Relaxed structures: PbSnSeTe

In PbSnSeTe, a fraction x of the Sn atoms was replaced by Zn. Every composition used one cell of 16 atoms with 4 of these sites, and the atoms and the lattice relaxed.

Pb4ZnSn3Se4Te4 (C2/m), unstable to distortion according to a learned potential, relaxed in PBEsol (VASP):
{"group": "C2/m", "cell": {"a": 14.892, "b": 8.751, "c": 8.749, "beta": 125.45}, "sites": [["Pb", "2c", 0, 0, 0.5], ["Pb", "2d", 0, 0.5, 0.5], ["Pb", "4f", 0.25, 0.25, 0.5], ["Se", "8j", 0.0033, 0.2505, 0.7596], ["Sn", "2a", 0, 0, 0], ["Sn", "4e", 0.25, 0.25, 0], ["Te", "4i", 0.224, 0.5, 0.2191], ["Te", "4i", 0.2474, 0, 0.2419], ["Zn", "2b", 0, 0.5, 0]]}

Pb2ZnSnSe2Te2 (P-1), unstable to distortion according to a learned potential, relaxed in PBEsol (VASP):
{"group": "P-1", "cell": {"a": 8.505, "b": 8.521, "c": 8.593, "alpha": 60.42, "beta": 60.52, "gamma": 60.16}, "sites": [["Pb", "1b", 0, 0, 0.5], ["Pb", "1f", 0.5, 0, 0.5], ["Pb", "1g", 0, 0.5, 0.5], ["Pb", "1h", 0.5, 0.5, 0.5], ["Se", "2i", 0.2421, 0.241, 0.765], ["Se", "2i", 0.2452, 0.7483, 0.7687], ["Sn", "1c", 0, 0.5, 0], ["Sn", "1d", 0.5, 0, 0], ["Te", "2i", 0.2468, 0.7583, 0.2109], ["Te", "2i", 0.2667, 0.2663, 0.2283], ["Zn", "1a", 0, 0, 0], ["Zn", "1e", 0.5, 0.5, 0]]}

Pb4Zn3SnSe4Te4 (C2/m), unstable to distortion according to a learned potential, relaxed in PBEsol (VASP):
{"group": "C2/m", "cell": {"a": 14.332, "b": 8.542, "c": 8.557, "beta": 125.32}, "sites": [["Pb", "2c", 0, 0, 0.5], ["Pb", "2d", 0, 0.5, 0.5], ["Pb", "4f", 0.25, 0.25, 0.5], ["Se", "4i", 0.2374, 0.5, 0.2224], ["Se", "4i", 0.246, 0, 0.2331], ["Sn", "2a", 0, 0, 0], ["Te", "8j", 0.0212, 0.2618, 0.7883], ["Zn", "2b", 0, 0.5, 0], ["Zn", "4e", 0.25, 0.25, 0]]}
